Relaxed structures: PdAg5

In PdAg5, one Pd atom in 6 was replaced by Co, Ni or Au. All runs used one cell of 36 atoms, in which the atoms and the lattice relaxed.

PdAg5 (Cmmm), relaxed in r2SCAN:
{"group": "Cmmm", "cell": {"a": 4.129, "b": 11.94, "c": 4.094}, "sites": [["Ag", "2c", 0, 0.5, 0.5], ["Ag", "4i", 0, 0.3345, 0], ["Ag", "4j", 0, 0.1647, 0.5], ["Pd", "2a", 0, 0, 0]]}

PdAg5 (Cmmm), relaxed in PBEsol:
{"group": "Cmmm", "cell": {"a": 4.073, "b": 11.842, "c": 4.038}, "sites": [["Ag", "2c", 0, 0.5, 0.5], ["Ag", "4i", 0, 0.3344, 0], ["Ag", "4j", 0, 0.165, 0.5], ["Pd", "2a", 0, 0, 0]]}

PdAg5 (Cmmm), relaxed in r2SCAN+rVV10:
{"group": "Cmmm", "cell": {"a": 4.094, "b": 11.891, "c": 4.066}, "sites": [["Ag", "2c", 0, 0.5, 0.5], ["Ag", "4i", 0, 0.3344, 0], ["Ag", "4j", 0, 0.1649, 0.5], ["Pd", "2a", 0, 0, 0]]}

PdAg5 (Cmmm), relaxed in HSE06:
{"group": "Cmmm", "cell": {"a": 4.178, "b": 11.933, "c": 4.138}, "sites": [["Ag", "2c", 0, 0.5, 0.5], ["Ag", "4i", 0, 0.3347, 0], ["Ag", "4j", 0, 0.1644, 0.5], ["Pd", "2a", 0, 0, 0]]}

PdAg5 (Cmmm), relaxed in HSE12s:
{"group": "Cmmm", "cell": {"a": 4.178, "b": 11.964, "c": 4.153}, "sites": [["Ag", "2c", 0, 0.5, 0.5], ["Ag", "4i", 0, 0.3348, 0], ["Ag", "4j", 0, 0.1644, 0.5], ["Pd", "2a", 0, 0, 0]]}

Co substituting for Pd in PdAg5 (Cmmm), 1 in 6, spin-polarized, relaxed in r2SCAN:
{"group": "Cmmm", "cell": {"a": 11.985, "b": 12.301, "c": 8.192}, "sites": [["Ag", "4g", 0.1653, 0.5, 0], ["Ag", "4h", 0.1658, 0.5, 0.5], ["Ag", "4l", 0, 0.5, 0.2499], ["Ag", "8n", 0, 0.1661, 0.2488], ["Ag", "8o", 0.1635, 0, 0.2478], ["Ag", "8p", 0.1643, 0.1656, 0], ["Ag", "8q", 0.1654, 0.1666, 0.5], ["Ag", "16r", 0.1648, 0.3334, 0.2498], ["Co", "2a", 0, 0, 0], ["Pd", "2d", 0, 0, 0.5], ["Pd", "4i", 0, 0.3331, 0], ["Pd", "4j", 0, 0.3333, 0.5]]}

Co substituting for Pd in PdAg5 (Cmmm), 1 in 6, spin-polarized, relaxed in PBEsol:
{"group": "Cmmm", "cell": {"a": 11.87, "b": 12.166, "c": 8.057}, "sites": [["Ag", "4g", 0.1654, 0.5, 0], ["Ag", "4h", 0.1665, 0.5, 0.5], ["Ag", "4l", 0, 0.5, 0.2503], ["Ag", "8n", 0, 0.1658, 0.248], ["Ag", "8o", 0.1629, 0, 0.2468], ["Ag", "8p", 0.1641, 0.1653, 0], ["Ag", "8q", 0.1653, 0.1664, 0.5], ["Ag", "16r", 0.1653, 0.3333, 0.2498], ["Co", "2a", 0, 0, 0], ["Pd", "2d", 0, 0, 0.5], ["Pd", "4i", 0, 0.3336, 0], ["Pd", "4j", 0, 0.3334, 0.5]]}

Co substituting for Pd in PdAg5 (Cmmm), 1 in 6, spin-polarized, relaxed in r2SCAN+rVV10:
{"group": "Cmmm", "cell": {"a": 11.926, "b": 12.213, "c": 8.131}, "sites": [["Ag", "4g", 0.1654, 0.5, 0], ["Ag", "4h", 0.1659, 0.5, 0.5], ["Ag", "4l", 0, 0.5, 0.25], ["Ag", "8n", 0, 0.1661, 0.2487], ["Ag", "8o", 0.1636, 0, 0.2478], ["Ag", "8p", 0.1644, 0.1656, 0], ["Ag", "8q", 0.1655, 0.1666, 0.5], ["Ag", "16r", 0.165, 0.3334, 0.2498], ["Co", "2a", 0, 0, 0], ["Pd", "2d", 0, 0, 0.5], ["Pd", "4i", 0, 0.3332, 0], ["Pd", "4j", 0, 0.3333, 0.5]]}

Ni substituting for Pd in PdAg5 (Cmmm), 1 in 6, relaxed in r2SCAN:
{"group": "Cmmm", "cell": {"a": 11.931, "b": 12.355, "c": 8.16}, "sites": [["Ag", "4g", 0.1653, 0.5, 0], ["Ag", "4h", 0.1672, 0.5, 0.5], ["Ag", "4l", 0, 0.5, 0.2508], ["Ag", "8n", 0, 0.1658, 0.2476], ["Ag", "8o", 0.1617, 0, 0.2454], ["Ag", "8p", 0.1636, 0.165, 0], ["Ag", "8q", 0.1649, 0.1664, 0.5], ["Ag", "16r", 0.1652, 0.3333, 0.2497], ["Ni", "2a", 0, 0, 0], ["Pd", "2d", 0, 0, 0.5], ["Pd", "4i", 0, 0.3337, 0], ["Pd", "4j", 0, 0.3334, 0.5]]}

Ni substituting for Pd in PdAg5 (Cmmm), 1 in 6, relaxed in PBEsol:
{"group": "Cmmm", "cell": {"a": 11.832, "b": 12.187, "c": 8.054}, "sites": [["Ag", "4g", 0.1654, 0.5, 0], ["Ag", "4h", 0.167, 0.5, 0.5], ["Ag", "4l", 0, 0.5, 0.2508], ["Ag", "8n", 0, 0.1658, 0.2477], ["Ag", "8o", 0.1624, 0, 0.2459], ["Ag", "8p", 0.1639, 0.1652, 0], ["Ag", "8q", 0.1651, 0.1663, 0.5], ["Ag", "16r", 0.1655, 0.3333, 0.2497], ["Ni", "2a", 0, 0, 0], ["Pd", "2d", 0, 0, 0.5], ["Pd", "4i", 0, 0.3337, 0], ["Pd", "4j", 0, 0.3333, 0.5]]}

Ni substituting for Pd in PdAg5 (Cmmm), 1 in 6, relaxed in r2SCAN+rVV10:
{"group": "Cmmm", "cell": {"a": 11.878, "b": 12.254, "c": 8.103}, "sites": [["Ag", "4g", 0.1653, 0.5, 0], ["Ag", "4h", 0.1672, 0.5, 0.5], ["Ag", "4l", 0, 0.5, 0.2509], ["Ag", "8n", 0, 0.1657, 0.2475], ["Ag", "8o", 0.162, 0, 0.2456], ["Ag", "8p", 0.1638, 0.1651, 0], ["Ag", "8q", 0.165, 0.1663, 0.5], ["Ag", "16r", 0.1654, 0.3333, 0.2497], ["Ni", "2a", 0, 0, 0], ["Pd", "2d", 0, 0, 0.5], ["Pd", "4i", 0, 0.3337, 0], ["Pd", "4j", 0, 0.3333, 0.5]]}

Au substituting for Pd in PdAg5 (Cmmm), 1 in 6, relaxed in r2SCAN:
{"group": "Cmmm", "cell": {"a": 12.013, "b": 12.319, "c": 8.223}, "sites": [["Ag", "4g", 0.1648, 0.5, 0], ["Ag", "4h", 0.1646, 0.5, 0.5], ["Ag", "4l", 0, 0.5, 0.2498], ["Ag", "8n", 0, 0.1674, 0.2518], ["Ag", "8o", 0.1663, 0, 0.2524], ["Ag", "8p", 0.1664, 0.1675, 0], ["Ag", "8q", 0.1659, 0.1669, 0.5], ["Ag", "16r", 0.1644, 0.3334, 0.2501], ["Au", "2a", 0, 0, 0], ["Pd", "2d", 0, 0, 0.5], ["Pd", "4i", 0, 0.3333, 0], ["Pd", "4j", 0, 0.3331, 0.5]]}

Au substituting for Pd in PdAg5 (Cmmm), 1 in 6, relaxed in PBEsol:
{"group": "Cmmm", "cell": {"a": 11.916, "b": 12.168, "c": 8.099}, "sites": [["Ag", "4g", 0.165, 0.5, 0], ["Ag", "4h", 0.1649, 0.5, 0.5], ["Ag", "4l", 0, 0.5, 0.2498], ["Ag", "8n", 0, 0.1674, 0.2516], ["Ag", "8o", 0.1663, 0, 0.252], ["Ag", "8p", 0.1663, 0.1674, 0], ["Ag", "8q", 0.166, 0.1669, 0.5], ["Ag", "16r", 0.1647, 0.3334, 0.2501], ["Au", "2a", 0, 0, 0], ["Pd", "2d", 0, 0, 0.5], ["Pd", "4i", 0, 0.3333, 0], ["Pd", "4j", 0, 0.3332, 0.5]]}

Au substituting for Pd in PdAg5 (Cmmm), 1 in 6, relaxed in r2SCAN+rVV10:
{"group": "Cmmm", "cell": {"a": 11.956, "b": 12.227, "c": 8.161}, "sites": [["Ag", "4g", 0.165, 0.5, 0], ["Ag", "4h", 0.1648, 0.5, 0.5], ["Ag", "4l", 0, 0.5, 0.2498], ["Ag", "8n", 0, 0.1674, 0.2517], ["Ag", "8o", 0.1664, 0, 0.2522], ["Ag", "8p", 0.1664, 0.1674, 0], ["Ag", "8q", 0.166, 0.1669, 0.5], ["Ag", "16r", 0.1646, 0.3334, 0.2501], ["Au", "2a", 0, 0, 0], ["Pd", "2d", 0, 0, 0.5], ["Pd", "4i", 0, 0.3333, 0], ["Pd", "4j", 0, 0.3332, 0.5]]}

Au substituting for Pd in PdAg5 (Cmmm), 1 in 6, relaxed in HSE06:
{"group": "Cmmm", "cell": {"a": 12.094, "b": 12.405, "c": 8.286}, "sites": [["Ag", "4g", 0.1645, 0.5, 0], ["Ag", "4h", 0.1644, 0.5, 0.5], ["Ag", "4l", 0, 0.5, 0.2497], ["Ag", "8n", 0, 0.1672, 0.2517], ["Ag", "8o", 0.1659, 0, 0.2522], ["Ag", "8p", 0.1661, 0.1674, 0], ["Ag", "8q", 0.1658, 0.1669, 0.5], ["Ag", "16r", 0.1641, 0.3334, 0.2501], ["Au", "2a", 0, 0, 0], ["Pd", "2d", 0, 0, 0.5], ["Pd", "4i", 0, 0.3332, 0], ["Pd", "4j", 0, 0.333, 0.5]]}

Au substituting for Pd in PdAg5 (Cmmm), 1 in 6, relaxed in HSE12s:
{"group": "Cmmm", "cell": {"a": 12.124, "b": 12.391, "c": 8.333}, "sites": [["Ag", "4g", 0.1643, 0.5, 0], ["Ag", "4h", 0.1643, 0.5, 0.5], ["Ag", "4l", 0, 0.5, 0.2497], ["Ag", "8n", 0, 0.1672, 0.2517], ["Ag", "8o", 0.1658, 0, 0.2523], ["Ag", "8p", 0.1661, 0.1674, 0], ["Ag", "8q", 0.1656, 0.1669, 0.5], ["Ag", "16r", 0.164, 0.3334, 0.2501], ["Au", "2a", 0, 0, 0], ["Pd", "2d", 0, 0, 0.5], ["Pd", "4i", 0, 0.3332, 0], ["Pd", "4j", 0, 0.3329, 0.5]]}
